Relaxed structures from a DFT study of Ag on Zr's site in ZrO2 (Pca21)

They can include metastable forms and reference structures, such as a clean host or a free molecule. Learned potentials proposed many of the starting structures, and made any amorphous part.

A periodic cell (1 Ag, 64 O and 31 Zr atoms, charge -3), relaxed in HSE06:
96
Lattice="10.5722 0 0 5.2861 -10.1442 0 5.2861 0 -10.1948" pbc="T T T"
Ag 10.723 -8.855 -10.151
Zr 16.029 -3.893 -10.178
Zr 13.372 -1.181 -10.184
O 14.633 -9.976 -8.94
O 11.979 -5.285 -8.919
O 17.27 -5.263 -8.907
O 9.338 -4.885 -8.934
O 14.644 -4.909 -8.915
O 11.94 -0.208 -8.945
O 19.782 -10.063 -8.844
O 6.784 -0.311 -8.793
O 16.565 -7.967 -8.367
O 8.633 -7.255 -8.354
O 13.918 -7.3 -8.408
O 5.984 -2.901 -8.351
O 11.29 -2.896 -8.374
O 13.938 -2.278 -8.377
O 8.67 -2.24 -8.369
O 11.295 -7.973 -7.903
Zr 18.35 -8.993 -7.695
Zr 15.687 -6.272 -7.661
Zr 7.75 -3.893 -7.657
Zr 5.118 -1.15 -7.676
Zr 10.389 -1.196 -7.679
Zr 13.018 -8.986 -7.63
Zr 10.382 -6.269 -7.609
Zr 13.044 -3.916 -7.647
O 14.439 -9.992 -6.389
O 6.478 -5.257 -6.368
O 9.123 -4.893 -6.363
O 14.423 -4.905 -6.377
O 11.802 -0.194 -6.414
O 9.157 -9.945 -6.348
O 11.78 -5.258 -6.345
O 6.498 -0.213 -6.311
O 7.239 -7.953 -5.852
O 15.155 -7.271 -5.856
O 7.227 -2.882 -5.826
O 12.512 -2.881 -5.817
O 4.574 -2.2 -5.83
O 9.874 -2.205 -5.839
O 12.593 -8.018 -5.651
O 9.873 -7.217 -5.73
Zr 16.044 -8.967 -5.138
Zr 10.76 -8.937 -5.106
Zr 8.089 -6.275 -5.077
Zr 13.395 -6.265 -5.076
Zr 5.455 -3.878 -5.103
Zr 10.739 -3.877 -5.08
Zr 8.104 -1.187 -5.09
Zr 13.396 -1.178 -5.107
O 14.672 -9.953 -3.854
O 12 -0.151 -3.892
O 9.381 -9.973 -3.83
O 6.755 -5.204 -3.83
O 12.016 -5.241 -3.812
O 9.38 -4.887 -3.817
O 14.662 -4.895 -3.835
O 6.733 -0.184 -3.798
O 6.01 -7.911 -3.365
O 8.664 -7.266 -3.298
O 13.925 -7.257 -3.277
O 5.991 -2.851 -3.292
O 11.275 -2.861 -3.271
O 3.35 -2.185 -3.284
O 8.651 -2.221 -3.324
O 11.269 -7.957 -3.24
Zr 10.407 -6.262 -2.551
Zr 7.737 -8.958 -2.544
Zr 13.058 -8.964 -2.544
Zr 5.116 -6.268 -2.522
Zr 7.767 -3.865 -2.547
Zr 13.038 -3.859 -2.539
Zr 5.125 -1.16 -2.542
Zr 10.418 -1.142 -2.505
O 1.389 -0.359 -1.394
O 8.988 0.001 -1.397
O 9.171 -9.908 -1.278
O 11.791 -5.252 -1.279
O 6.483 -5.188 -1.285
O 9.135 -4.884 -1.283
O 3.849 -4.759 -1.29
O 6.447 -0.158 -1.272
O 7.342 -7.815 -0.911
O 4.488 -7.062 -0.82
O 12.522 -7.973 -0.708
O 9.926 -7.214 -0.707
O 1.937 -2.917 -0.678
O 7.197 -2.86 -0.743
O 4.571 -2.156 -0.723
O 9.869 -2.227 -0.72
Zr 10.72 -8.95 -0.013
Zr 8.085 -6.257 -0.02
Zr 13.41 -6.251 -0.025
Zr 5.421 -3.873 -0.011
Zr 2.777 -1.145 -0.017

A periodic cell (64 O and 32 Zr atoms), relaxed in DD-RSH-CAM:
96
Lattice="10.5722 0 0 5.2861 -10.1442 0 5.2861 0 -10.1948" pbc="T T T"
Zr 10.736 -8.95 -10.171
Zr 16.022 -8.95 -10.171
Zr 13.378 -6.266 -10.171
Zr 18.664 -6.266 -10.172
Zr 10.735 -3.878 -10.171
Zr 16.021 -3.878 -10.171
Zr 8.091 -1.194 -10.172
Zr 13.378 -1.194 -10.172
O 14.686 -9.994 -8.906
O 19.972 -9.994 -8.906
O 12.042 -5.222 -8.905
O 17.328 -5.222 -8.905
O 9.399 -4.922 -8.906
O 14.686 -4.922 -8.906
O 6.755 -0.151 -8.905
O 12.042 -0.151 -8.905
O 11.307 -7.919 -8.403
O 16.593 -7.918 -8.403
O 8.664 -7.299 -8.404
O 13.95 -7.299 -8.404
O 6.021 -2.846 -8.403
O 11.307 -2.846 -8.403
O 8.664 -2.226 -8.404
O 13.95 -2.226 -8.404
Zr 13.053 -8.95 -7.622
Zr 18.339 -8.95 -7.623
Zr 10.41 -6.267 -7.622
Zr 15.696 -6.266 -7.622
Zr 7.767 -3.878 -7.622
Zr 13.053 -3.878 -7.622
Zr 5.123 -1.195 -7.622
Zr 10.41 -1.194 -7.622
O 9.103 -9.993 -6.357
O 14.389 -9.993 -6.357
O 6.459 -5.223 -6.358
O 11.745 -5.223 -6.358
O 9.103 -4.921 -6.357
O 14.389 -4.921 -6.357
O 6.458 -0.151 -6.358
O 11.745 -0.15 -6.358
O 7.195 -7.919 -5.855
O 12.481 -7.919 -5.854
O 9.838 -7.298 -5.854
O 15.124 -7.297 -5.854
O 7.195 -2.846 -5.854
O 12.481 -2.846 -5.855
O 4.552 -2.225 -5.854
O 9.838 -2.225 -5.854
Zr 10.735 -8.95 -5.074
Zr 16.021 -8.95 -5.074
Zr 8.092 -6.266 -5.074
Zr 13.378 -6.266 -5.074
Zr 5.449 -3.878 -5.074
Zr 10.735 -3.878 -5.074
Zr 8.092 -1.194 -5.074
Zr 13.378 -1.194 -5.074
O 9.399 -9.994 -3.808
O 14.686 -9.994 -3.808
O 6.755 -5.223 -3.808
O 12.042 -5.223 -3.808
O 9.4 -4.922 -3.809
O 14.686 -4.922 -3.809
O 6.755 -0.15 -3.808
O 12.042 -0.15 -3.808
O 6.02 -7.918 -3.306
O 11.307 -7.918 -3.306
O 8.663 -7.298 -3.307
O 13.95 -7.298 -3.307
O 6.021 -2.847 -3.306
O 11.307 -2.846 -3.305
O 3.377 -2.226 -3.307
O 8.664 -2.226 -3.307
Zr 13.053 -8.95 -2.525
Zr 7.767 -8.95 -2.525
Zr 5.123 -6.267 -2.525
Zr 10.409 -6.266 -2.525
Zr 7.767 -3.878 -2.525
Zr 13.053 -3.878 -2.525
Zr 5.123 -1.194 -2.525
Zr 10.41 -1.194 -2.525
O 9.103 -9.993 -1.26
O 14.389 -9.993 -1.26
O 6.458 -5.223 -1.26
O 11.745 -5.223 -1.26
O 3.816 -4.921 -1.26
O 9.103 -4.921 -1.26
O 1.172 -0.151 -1.261
O 6.458 -0.151 -1.261
O 7.195 -7.918 -0.757
O 12.481 -7.918 -0.757
O 4.552 -7.298 -0.757
O 9.838 -7.298 -0.757
O 1.908 -2.847 -0.757
O 7.194 -2.846 -0.757
O 4.552 -2.225 -0.757
O 9.838 -2.225 -0.757

A periodic cell (1 Ag, 64 O and 31 Zr atoms, charge -1), relaxed in DD-RSH-CAM:
96
Lattice="10.5722 0 0 5.2861 -10.1442 0 5.2861 0 -10.1948" pbc="T T T"
Zr 13.377 -6.24 -10.166
Zr 10.722 -3.893 -10.181
Zr 16.037 -3.889 -10.186
Zr 18.667 -6.297 -10.145
Ag 10.844 -8.82 -10.024
O 19.953 -9.905 -9.014
O 6.706 -0.043 -8.988
O 14.667 -9.991 -8.945
O 12.021 -5.241 -8.888
O 17.308 -5.23 -8.893
O 9.366 -4.869 -8.905
O 14.664 -4.901 -8.906
O 12.03 -0.15 -8.949
O 16.585 -7.912 -8.409
O 13.937 -7.274 -8.394
O 6.021 -2.814 -8.417
O 11.305 -2.848 -8.425
O 8.631 -2.186 -8.398
O 13.949 -2.175 -8.399
O 8.655 -7.244 -8.339
O 11.331 -7.903 -7.817
Zr 18.342 -8.938 -7.678
Zr 10.406 -1.185 -7.667
Zr 5.128 -1.131 -7.702
Zr 13.065 -8.91 -7.579
Zr 15.704 -6.251 -7.62
Zr 7.769 -3.863 -7.633
Zr 13.055 -3.86 -7.623
Zr 10.386 -6.221 -7.542
O 9.149 -9.957 -6.423
O 14.439 -9.988 -6.386
O 6.457 -5.217 -6.354
O 14.397 -4.901 -6.357
O 6.519 -0.201 -6.389
O 11.782 -0.154 -6.422
O 11.768 -5.208 -6.317
O 9.093 -4.907 -6.336
O 7.224 -7.926 -5.867
O 15.157 -7.281 -5.86
O 12.493 -2.835 -5.866
O 4.578 -2.203 -5.893
O 9.862 -2.229 -5.887
O 7.212 -2.866 -5.845
O 9.857 -7.222 -5.689
O 12.62 -8.017 -5.617
Zr 16.037 -8.971 -5.121
Zr 10.781 -8.932 -5.127
Zr 5.451 -3.861 -5.085
Zr 8.113 -1.199 -5.103
Zr 13.413 -1.179 -5.133
Zr 8.082 -6.279 -5.04
Zr 13.414 -6.257 -5.032
Zr 10.738 -3.86 -5.04
O 9.396 -9.991 -3.858
O 14.694 -9.993 -3.868
O 12.045 -0.139 -3.912
O 6.754 -5.229 -3.792
O 12.059 -5.232 -3.789
O 9.406 -4.933 -3.793
O 14.71 -4.937 -3.8
O 6.744 -0.187 -3.828
O 8.68 -2.278 -3.374
O 11.271 -7.957 -3.262
O 6.019 -7.947 -3.318
O 6.022 -2.852 -3.312
O 11.322 -2.866 -3.287
O 3.383 -2.237 -3.348
O 8.614 -7.285 -3.222
O 13.967 -7.284 -3.239
Zr 7.742 -9.022 -2.551
Zr 13.054 -8.977 -2.558
Zr 5.133 -1.182 -2.57
Zr 5.151 -6.31 -2.508
Zr 10.401 -6.294 -2.523
Zr 7.779 -3.877 -2.54
Zr 13.07 -3.885 -2.514
Zr 10.418 -1.175 -2.519
O 1.383 -0.388 -1.418
O 8.983 -0.025 -1.433
O 9.158 -9.961 -1.291
O 11.75 -5.264 -1.252
O 3.837 -4.984 -1.257
O 9.107 -4.916 -1.251
O 6.43 -0.164 -1.282
O 6.478 -5.248 -1.241
O 7.193 -2.859 -0.775
O 9.858 -2.254 -0.761
O 4.535 -2.246 -0.796
O 7.148 -7.966 -0.702
O 12.492 -7.949 -0.741
O 4.574 -7.325 -0.682
O 9.812 -7.286 -0.725
O 1.957 -2.937 -0.712
Zr 10.727 -8.961 -0.005
Zr 2.807 -1.179 -0.05
Zr 8.085 -1.186 -0.034

A periodic cell (1 Ag, 64 O and 31 Zr atoms, charge -2, net moment 1 μB), relaxed in DD-RSH-CAM:
96
Lattice="10.5722 0 0 5.2861 -10.1442 0 5.2861 0 -10.1948" pbc="T T T"
Zr 13.372 -6.261 -10.19
Zr 18.688 -6.277 -10.181
Zr 10.718 -3.881 -10.189
Zr 16.034 -3.89 -10.173
Ag 10.802 -8.817 -10.072
O 14.665 -9.996 -8.937
O 19.871 -9.993 -8.927
O 12.019 -5.254 -8.898
O 17.305 -5.239 -8.894
O 9.37 -4.886 -8.915
O 14.669 -4.916 -8.905
O 6.746 -0.168 -8.89
O 11.99 -0.177 -8.942
O 16.588 -7.935 -8.398
O 8.657 -7.263 -8.361
O 13.941 -7.304 -8.413
O 11.305 -2.865 -8.41
O 6.013 -2.847 -8.395
O 8.658 -2.221 -8.392
O 13.95 -2.237 -8.398
O 11.334 -7.919 -7.885
Zr 18.356 -8.972 -7.687
Zr 10.403 -1.196 -7.665
Zr 5.127 -1.141 -7.689
Zr 13.049 -8.951 -7.604
Zr 15.702 -6.266 -7.636
Zr 10.387 -6.243 -7.568
Zr 7.764 -3.875 -7.64
Zr 13.057 -3.886 -7.628
O 9.15 -9.962 -6.382
O 14.436 -10 -6.385
O 6.454 -5.228 -6.359
O 14.401 -4.914 -6.361
O 11.787 -0.167 -6.416
O 11.764 -5.224 -6.328
O 9.098 -4.911 -6.349
O 6.502 -0.201 -6.347
O 7.23 -7.93 -5.869
O 15.153 -7.288 -5.867
O 12.502 -2.849 -5.85
O 4.575 -2.211 -5.868
O 9.866 -2.228 -5.871
O 7.218 -2.865 -5.845
O 9.865 -7.233 -5.718
O 12.601 -8.009 -5.645
Zr 16.047 -8.971 -5.123
Zr 10.776 -8.937 -5.106
Zr 8.088 -6.281 -5.055
Zr 5.456 -3.867 -5.085
Zr 10.743 -3.866 -5.053
Zr 8.111 -1.195 -5.093
Zr 13.408 -1.183 -5.11
Zr 13.407 -6.262 -5.044
O 14.702 -9.987 -3.857
O 12.043 -0.131 -3.897
O 9.407 -9.991 -3.839
O 6.775 -5.206 -3.811
O 12.055 -5.227 -3.793
O 9.414 -4.92 -3.804
O 14.705 -4.929 -3.813
O 6.758 -0.179 -3.806
O 8.676 -2.259 -3.357
O 6.023 -7.921 -3.346
O 11.278 -7.949 -3.259
O 8.644 -7.286 -3.264
O 13.954 -7.279 -3.268
O 11.306 -2.851 -3.289
O 6.017 -2.843 -3.309
O 3.373 -2.222 -3.322
Zr 5.133 -1.176 -2.551
Zr 7.743 -8.985 -2.537
Zr 13.059 -8.965 -2.54
Zr 5.135 -6.3 -2.499
Zr 10.409 -6.281 -2.53
Zr 7.78 -3.872 -2.538
Zr 13.06 -3.869 -2.514
Zr 10.417 -1.162 -2.5
O 1.368 -0.357 -1.395
O 8.987 -0.01 -1.4
O 9.155 -9.941 -1.276
O 11.76 -5.251 -1.261
O 6.47 -5.21 -1.261
O 3.836 -4.881 -1.268
O 9.111 -4.912 -1.263
O 6.432 -0.154 -1.274
O 7.231 -7.886 -0.813
O 4.515 -7.206 -0.765
O 7.19 -2.849 -0.769
O 4.552 -2.211 -0.769
O 12.501 -7.953 -0.732
O 9.861 -7.263 -0.73
O 1.943 -2.916 -0.706
O 9.86 -2.249 -0.748
Zr 10.723 -8.954 -0.006
Zr 2.787 -1.163 -0.025
Zr 8.087 -1.186 -0.001

A periodic cell (1 Ag, 64 O and 31 Zr atoms, charge -3), relaxed in DD-RSH-CAM:
96
Lattice="10.5722 0 0 5.2861 -10.1442 0 5.2861 0 -10.1948" pbc="T T T"
Zr 15.999 -8.945 -10.194
Zr 16.027 -3.886 -10.16
Zr 13.367 -1.189 -10.164
Ag 10.71 -8.862 -10.145
O 14.652 -9.994 -8.929
O 12.007 -5.26 -8.913
O 17.296 -5.243 -8.897
O 9.366 -4.906 -8.927
O 14.671 -4.934 -8.909
O 11.956 -0.191 -8.938
O 19.795 -10.085 -8.825
O 6.799 -0.298 -8.779
O 16.583 -7.948 -8.39
O 8.649 -7.28 -8.376
O 13.94 -7.325 -8.434
O 5.997 -2.883 -8.37
O 11.303 -2.87 -8.398
O 8.682 -2.262 -8.398
O 13.955 -2.308 -8.407
O 11.329 -7.935 -7.958
Zr 18.353 -8.992 -7.681
Zr 5.124 -1.158 -7.659
Zr 10.387 -1.202 -7.667
Zr 13.017 -8.976 -7.618
Zr 10.382 -6.274 -7.6
Zr 15.694 -6.279 -7.648
Zr 7.757 -3.886 -7.644
Zr 13.045 -3.91 -7.635
O 14.414 -10.009 -6.378
O 6.449 -5.235 -6.363
O 9.097 -4.912 -6.357
O 14.394 -4.925 -6.371
O 11.775 -0.174 -6.41
O 9.134 -9.961 -6.331
O 11.752 -5.238 -6.338
O 6.468 -0.187 -6.3
O 7.223 -7.931 -5.874
O 15.14 -7.296 -5.88
O 7.21 -2.856 -5.851
O 4.562 -2.22 -5.851
O 9.857 -2.226 -5.861
O 9.861 -7.243 -5.761
O 12.5 -2.858 -5.839
O 12.574 -7.996 -5.675
Zr 16.043 -8.964 -5.12
Zr 10.755 -8.934 -5.083
Zr 8.09 -6.282 -5.069
Zr 13.395 -6.271 -5.058
Zr 5.456 -3.875 -5.086
Zr 10.735 -3.868 -5.067
Zr 8.098 -1.19 -5.078
Zr 13.393 -1.182 -5.088
O 12.03 -0.126 -3.889
O 9.409 -9.993 -3.813
O 14.701 -9.978 -3.844
O 6.787 -5.185 -3.827
O 12.045 -5.221 -3.801
O 9.413 -4.909 -3.811
O 14.693 -4.917 -3.826
O 6.762 -0.165 -3.785
O 6.027 -7.892 -3.382
O 11.287 -7.935 -3.258
O 8.684 -7.293 -3.325
O 13.945 -7.284 -3.305
O 6.006 -2.83 -3.312
O 11.289 -2.837 -3.292
O 3.361 -2.205 -3.301
O 8.665 -2.244 -3.348
Zr 7.744 -8.953 -2.531
Zr 13.061 -8.955 -2.524
Zr 5.122 -6.278 -2.51
Zr 10.411 -6.266 -2.534
Zr 7.77 -3.862 -2.535
Zr 13.042 -3.85 -2.518
Zr 5.129 -1.166 -2.526
Zr 10.418 -1.15 -2.486
O 1.369 -0.342 -1.385
O 8.967 -0.022 -1.387
O 9.147 -9.915 -1.262
O 6.453 -5.165 -1.282
O 11.768 -5.236 -1.267
O 9.108 -4.902 -1.273
O 3.827 -4.772 -1.275
O 6.422 -0.137 -1.264
O 7.315 -7.783 -0.94
O 4.461 -7.088 -0.846
O 7.18 -2.834 -0.768
O 12.506 -7.955 -0.727
O 9.909 -7.235 -0.731
O 1.922 -2.896 -0.696
O 4.555 -2.171 -0.744
O 9.855 -2.246 -0.739
Zr 8.085 -6.262 -0.006
Zr 13.409 -6.258 -0.011
Zr 5.415 -3.866 0.001
Zr 2.77 -1.146 -0.006

A periodic cell (1 Ag, 64 O and 31 Zr atoms, charge -1, net moment 2 μB), relaxed in DD-RSH-CAM:
96
Lattice="10.5722 0 0 5.2861 -10.1442 0 5.2861 0 -10.1948" pbc="T T T"
Zr 16.018 -8.952 -10.187
Zr 13.381 -6.251 -10.176
Zr 18.679 -6.288 -10.172
Zr 10.732 -3.877 -10.191
Zr 16.033 -3.892 -10.178
Zr 13.385 -1.185 -10.192
Ag 10.851 -8.837 -10.005
O 14.682 -9.993 -8.918
O 19.924 -9.982 -8.921
O 12.015 -5.246 -8.896
O 17.314 -5.233 -8.898
O 9.371 -4.875 -8.901
O 14.671 -4.918 -8.904
O 6.769 -0.161 -8.873
O 12.024 -0.161 -8.928
O 16.597 -7.922 -8.402
O 8.663 -7.255 -8.363
O 13.946 -7.309 -8.41
O 11.31 -2.858 -8.412
O 6.011 -2.843 -8.399
O 8.654 -2.212 -8.396
O 13.951 -2.222 -8.386
O 11.316 -7.928 -8.139
Zr 18.357 -8.956 -7.663
Zr 5.125 -1.159 -7.654
Zr 10.418 -1.203 -7.651
Zr 13.11 -8.979 -7.603
Zr 15.703 -6.266 -7.627
Zr 10.359 -6.179 -7.587
Zr 7.749 -3.861 -7.632
Zr 13.055 -3.878 -7.624
O 9.129 -9.975 -6.369
O 14.425 -10.006 -6.367
O 6.454 -5.227 -6.353
O 9.092 -4.91 -6.35
O 14.389 -4.921 -6.356
O 11.773 -0.16 -6.395
O 11.741 -5.208 -6.341
O 6.491 -0.168 -6.347
O 7.217 -7.925 -5.867
O 15.134 -7.308 -5.871
O 12.494 -2.845 -5.852
O 4.57 -2.219 -5.86
O 9.857 -2.232 -5.872
O 12.519 -7.938 -5.82
O 9.856 -7.265 -5.81
O 7.204 -2.856 -5.848
Zr 16.044 -8.965 -5.1
Zr 10.75 -8.947 -5.09
Zr 8.089 -6.284 -5.055
Zr 13.396 -6.266 -5.06
Zr 5.451 -3.879 -5.072
Zr 8.108 -1.208 -5.074
Zr 13.399 -1.189 -5.097
Zr 10.741 -3.857 -5.042
O 12.046 -0.143 -3.866
O 9.405 -9.998 -3.824
O 14.7 -9.994 -3.846
O 6.771 -5.218 -3.807
O 12.057 -5.227 -3.804
O 9.413 -4.933 -3.805
O 14.702 -4.937 -3.802
O 6.761 -0.165 -3.81
O 6.03 -7.922 -3.333
O 11.303 -7.931 -3.306
O 8.662 -7.302 -3.285
O 13.959 -7.306 -3.302
O 11.316 -2.852 -3.287
O 6.023 -2.846 -3.307
O 8.678 -2.262 -3.349
O 3.38 -2.228 -3.314
Zr 7.746 -8.986 -2.522
Zr 13.07 -8.974 -2.527
Zr 5.137 -6.305 -2.495
Zr 10.418 -6.282 -2.53
Zr 7.779 -3.876 -2.533
Zr 13.064 -3.88 -2.519
Zr 5.134 -1.186 -2.539
Zr 10.425 -1.164 -2.497
O 9 0 -1.385
O 9.142 -9.965 -1.267
O 6.475 -5.215 -1.26
O 11.761 -5.246 -1.262
O 3.831 -4.909 -1.254
O 9.114 -4.919 -1.26
O 1.319 -0.295 -1.346
O 6.433 -0.151 -1.266
O 7.227 -7.889 -0.782
O 12.491 -7.94 -0.75
O 7.194 -2.849 -0.766
O 4.548 -2.222 -0.768
O 9.854 -7.276 -0.743
O 4.538 -7.238 -0.739
O 1.937 -2.899 -0.722
O 9.855 -2.256 -0.749
Zr 2.793 -1.176 -0.02

A periodic cell (1 Ag, 64 O and 31 Zr atoms, charge +1), relaxed in HSE06:
96
Lattice="10.5722 0 0 5.2861 -10.1442 0 5.2861 0 -10.1948" pbc="T T T"
Zr 18.645 -6.281 -10.156
Zr 13.388 -6.224 -10.178
Zr 10.736 -3.917 -10.192
Ag 10.823 -8.81 -10.01
O 19.946 -9.877 -9
O 6.695 -0.059 -9.046
O 14.687 -9.995 -8.929
O 11.964 -5.293 -8.878
O 17.266 -5.246 -8.895
O 14.617 -4.885 -8.908
O 9.321 -4.835 -8.898
O 12.025 -0.161 -8.905
O 16.587 -7.913 -8.397
O 13.927 -7.29 -8.405
O 11.289 -2.878 -8.397
O 6.007 -2.822 -8.406
O 13.93 -2.15 -8.373
O 8.683 -7.236 -8.331
O 8.627 -2.149 -8.341
Zr 13.16 -9.001 -7.653
Zr 18.333 -8.926 -7.651
O 11.3 -7.997 -7.709
Zr 5.105 -1.146 -7.692
Zr 15.689 -6.243 -7.632
Zr 7.728 -3.861 -7.643
Zr 13.038 -3.856 -7.628
Zr 10.451 -1.191 -7.627
Zr 10.338 -6.131 -7.538
O 14.462 -9.96 -6.386
O 9.158 -9.941 -6.409
O 6.465 -5.232 -6.356
O 14.408 -4.879 -6.356
O 6.554 -0.228 -6.43
O 11.775 -5.199 -6.321
O 9.113 -4.863 -6.349
O 11.799 -0.158 -6.337
O 4.57 -2.173 -5.853
O 7.21 -7.928 -5.83
O 12.527 -7.946 -5.84
O 15.125 -7.275 -5.844
O 7.206 -2.886 -5.825
O 12.494 -2.836 -5.841
O 9.869 -2.185 -5.833
O 9.833 -7.194 -5.701
Zr 10.733 -8.941 -5.167
Zr 16.024 -8.939 -5.082
Zr 8.063 -6.242 -5.066
Zr 13.395 -6.204 -5.06
Zr 5.44 -3.852 -5.08
Zr 8.081 -1.186 -5.132
Zr 13.396 -1.171 -5.099
Zr 10.73 -3.845 -5.034
O 14.629 -9.968 -3.876
O 9.353 -9.936 -3.851
O 6.7 -0.176 -3.859
O 6.699 -5.246 -3.792
O 12.023 -5.237 -3.794
O 9.361 -4.9 -3.801
O 14.656 -4.903 -3.802
O 12.009 -0.198 -3.755
O 6.007 -7.952 -3.283
O 11.268 -7.938 -3.326
O 13.943 -7.286 -3.297
O 5.999 -2.863 -3.281
O 3.363 -2.21 -3.302
O 8.638 -2.25 -3.349
O 8.597 -7.241 -3.232
O 11.291 -2.887 -3.246
Zr 13.027 -8.967 -2.567
Zr 10.409 -6.268 -2.554
Zr 5.115 -1.165 -2.582
Zr 10.284 -1.205 -2.568
Zr 7.783 -8.928 -2.542
Zr 5.123 -6.29 -2.526
Zr 7.752 -3.899 -2.539
Zr 13.057 -3.889 -2.518
O 14.268 -10.128 -1.408
O 1.316 -0.342 -1.378
O 9.124 -9.983 -1.28
O 6.503 -5.271 -1.25
O 11.76 -5.268 -1.258
O 3.85 -4.972 -1.253
O 9.134 -4.895 -1.259
O 6.426 -0.171 -1.275
O 9.788 -7.303 -0.76
O 4.563 -2.241 -0.76
O 7.151 -7.978 -0.666
O 12.478 -7.941 -0.747
O 4.568 -7.293 -0.668
O 1.959 -2.931 -0.691
O 7.199 -2.885 -0.738
O 9.846 -2.223 -0.746
Zr 10.73 -8.952 -0.007
Zr 10.73 -3.889 -0.008
Zr 2.877 -1.248 -0.001
Zr 8.067 -1.18 -0.026

A periodic cell (1 Ag, 64 O and 31 Zr atoms, net moment 1 μB), relaxed in HSE06:
96
Lattice="10.5722 0 0 5.2861 -10.1442 0 5.2861 0 -10.1948" pbc="T T T"
Zr 18.643 -6.279 -10.158
Zr 13.376 -6.228 -10.177
Ag 10.828 -8.803 -9.989
O 19.933 -9.873 -8.993
O 6.683 -0.044 -8.979
O 14.659 -9.979 -8.939
O 11.953 -5.289 -8.877
O 17.263 -5.247 -8.894
O 14.61 -4.881 -8.9
O 9.316 -4.826 -8.898
O 12.007 -0.161 -8.947
O 16.578 -7.917 -8.395
O 13.906 -7.28 -8.387
O 11.281 -2.873 -8.412
O 5.99 -2.831 -8.39
O 8.598 -2.14 -8.353
O 13.917 -2.141 -8.365
O 8.679 -7.232 -8.333
Zr 18.322 -8.938 -7.675
O 11.291 -7.989 -7.688
Zr 10.42 -1.195 -7.665
Zr 5.113 -1.135 -7.691
Zr 13.149 -8.999 -7.631
Zr 15.68 -6.247 -7.627
Zr 13.032 -3.855 -7.633
Zr 7.729 -3.846 -7.644
Zr 10.324 -6.121 -7.533
O 14.462 -9.968 -6.378
O 9.156 -9.935 -6.412
O 6.449 -5.228 -6.352
O 14.396 -4.874 -6.352
O 6.548 -0.226 -6.399
O 11.794 -0.161 -6.417
O 11.762 -5.193 -6.318
O 9.096 -4.877 -6.343
O 4.579 -2.176 -5.86
O 9.87 -2.199 -5.861
O 7.209 -7.929 -5.85
O 12.53 -7.946 -5.81
O 15.124 -7.269 -5.841
O 7.213 -2.886 -5.816
O 12.492 -2.841 -5.844
O 9.835 -7.196 -5.686
Zr 10.738 -8.945 -5.155
Zr 16.032 -8.967 -5.114
Zr 13.397 -6.206 -5.052
Zr 5.441 -3.855 -5.082
Zr 8.104 -1.202 -5.099
Zr 13.393 -1.17 -5.128
Zr 8.061 -6.271 -5.04
Zr 10.727 -3.839 -5.021
O 9.358 -9.958 -3.855
O 14.656 -9.969 -3.861
O 6.716 -0.175 -3.85
O 12.008 -0.15 -3.897
O 6.711 -5.241 -3.787
O 12.03 -5.229 -3.79
O 9.369 -4.912 -3.795
O 14.669 -4.907 -3.797
O 6.001 -7.957 -3.289
O 11.271 -7.947 -3.308
O 13.939 -7.278 -3.283
O 6.009 -2.858 -3.285
O 8.669 -2.252 -3.344
O 3.362 -2.213 -3.321
O 8.591 -7.274 -3.208
O 11.301 -2.872 -3.249
Zr 13.049 -8.979 -2.565
Zr 5.117 -1.17 -2.581
Zr 7.728 -9.026 -2.545
Zr 5.137 -6.3 -2.524
Zr 10.39 -6.29 -2.544
Zr 7.772 -3.882 -2.543
Zr 13.06 -3.88 -2.511
Zr 10.401 -1.151 -2.509
O 14.287 -10.125 -1.401
O 1.38 -0.388 -1.4
O 9.17 -9.942 -1.284
O 11.761 -5.281 -1.26
O 3.851 -4.972 -1.252
O 9.129 -4.889 -1.255
O 6.447 -0.177 -1.291
O 6.496 -5.264 -1.247
O 4.539 -2.23 -0.776
O 7.151 -7.974 -0.657
O 12.488 -7.948 -0.739
O 4.57 -7.294 -0.666
O 9.807 -7.275 -0.723
O 1.959 -2.957 -0.673
O 7.193 -2.877 -0.743
O 9.859 -2.225 -0.729
Zr 2.803 -1.185 -0.061
Zr 10.729 -8.962 -0.024
Zr 5.435 -3.902 -0.009
Zr 10.732 -3.898 -0.005
Zr 8.08 -1.181 -0.036
